Computed properties of Er3Co2Zn (P4/mmm)

This crystal was derived from Y3Co2Zn (P4/mmm) by replacing Y by Er.

PBEsol: plane-wave DFT, gave the structure
PET-OMat-S: machine-learned potential, relaxed for itself

Computing times, on virtual CPUs of a shared Intel Xeon server
Method | k-points | One run
PBEsol | 11×11×4 | 78 s on 8 CPUs
PET-OMat-S | n/a | under 1 s on 1 CPU
PBEsol+DMFT (w2dynamics) | 12×12×4 | not given
One run is the wall time to compute the 6-atom cell from scratch, at fixed geometry with those k-points, plus any analysis of its bands, orbitals and charges, which differs between methods. DMFT's k-points and times are for primitive cells, which can have fewer atoms, and one run covers its bands and all the iterations of its loop.

PBEsol: Without U the 4f levels lie too near the Fermi level. The density of states is a broadened average over interpolated bands, and can be 20% or more from the value at the Fermi level itself. The spins were started parallel, and another order may lie lower.

Property | PBEsol | PET-OMat-S
Formation energy (eV/atom) | −0.197 | −0.254
Spin moment per atom (μB) | 1.47 | n/a
Volume per atom (Å³) | 18.48 | 19.35
Bulk modulus (GPa) | n/a | 74
Density of states at E_F (states/eV per atom) | 2.00 | n/a

It has no band gap in PBEsol, and the states at the Fermi level are mainly Er f. r2SCAN in a DFT program has no result, as it didn't converge within the allowed steps. Dynamical mean-field theory (PBEsol+DMFT in w2dynamics; U = 7.3 eV and J = 0.88 eV on Co d; no 4f states) describes the paramagnet at 600 K. Such results depend on U and J. The paramagnet is a Fermi liquid. It has a mass enhancement of 1.6 and no large unscreened d moment.

At 0 K, PET-OMat-S finds no imaginary vibration in a supercell of 24 atoms.

The crystal is tetragonal (P4/mmm). Its primitive cell in fractional coordinates:
a, b, c = 3.289, 3.289, 10.248 Å; α, β, γ = 90°, 90°, 90°
Co 0.5 0.5 0.1581
Co 0.5 0.5 0.8419
Zn 0.5 0.5 0.5
Er 0 0 0
Er 0 0 0.3132
Er 0 0 0.6868